Crystal record: Cd4HgSeTe4 (I-4m2)

Cd4HgSeTe4 was built from Cd4ZnSeTe4 (I-4m2; itself made from CdTe by substitution) by replacing Zn by Hg.

How was it computed?
Structure relaxed by HSE06 in our DFT code. Relaxed separately: r2SCAN (our DFT code), r2SCAN+rVV10+SOC (our DFT code) and the machine-learned potential PET-OMAD-S.

Computing times, on virtual CPUs of a shared AMD EPYC server
Method | k-points | One run
HSE06 (our DFT code) | 4×4×4 | 58 s on 6 CPUs
r2SCAN (our DFT code) | 6×6×6 | 2.2 min on 1 CPU
r2SCAN+rVV10+SOC (our DFT code) | 6×6×6 | 78 s on 6 CPUs
HISS (our DFT code) | 4×4×4 | 1.7 min on 4 CPUs
PET-OMAD-S | n/a | under 1 s on 1 CPU
One run is the wall time to compute the 10-atom cell from scratch, at fixed geometry with those k-points, plus any analysis of its bands, orbitals and charges, which differs between methods. Semilocal runs correct the energies, forces and stresses of HSE06 (our DFT code) and HISS (our DFT code) for a coarse k-mesh, and a single run's time leaves them out.

The HSE06 k-mesh is coarse, which can put its gap about 0.05 eV off.

Where are the atoms?
data_Cd4HgSeTe4
_symmetry_space_group_name_H-M 'I-4m2'
_symmetry_Int_Tables_number 119
_cell_length_a 4.587
_cell_length_b 4.587
_cell_length_c 32.315
_cell_angle_alpha 90
_cell_angle_beta 90
_cell_angle_gamma 90
loop_
_atom_site_label
_atom_site_fract_x
_atom_site_fract_y
_atom_site_fract_z
Hg1 0 0 0
Se1 0.5 0 0.25
Cd1 0 0 0.397
Cd2 0 0 0.2057
Te1 0.5 0 0.0515
Te2 0 0.5 0.1544

Hg has 4 Te at 2.83 Å.

What does the calculation predict?
Band gap (eV): HSE06 gives 1.03, r2SCAN gives 0.66, r2SCAN+rVV10+SOC gives 0.43
Formation energy (eV/atom): HSE06 gives −0.561, r2SCAN gives −0.523, r2SCAN+rVV10+SOC gives −0.474, PET-OMAD-S gives −0.359
Volume per atom (Å³): HSE06 gives 34.00, r2SCAN gives 33.94, r2SCAN+rVV10+SOC gives 33.24, PET-OMAD-S gives 33.03
Bulk modulus (GPa): PET-OMAD-S gives 42
Harmonic-mean electron mass (m_e): r2SCAN gives 0.062
Harmonic-mean hole mass (m_e): r2SCAN gives 0.16

In HSE06 the gap is direct. The hybrid HISS in our DFT code disagrees on the band gap, giving 1.39 eV. LDA in the program VASP disagrees on the band gap, giving 0.17 eV.

What is known of its stability?
At 0 K, HSE06 finds no imaginary vibration at the zone centre.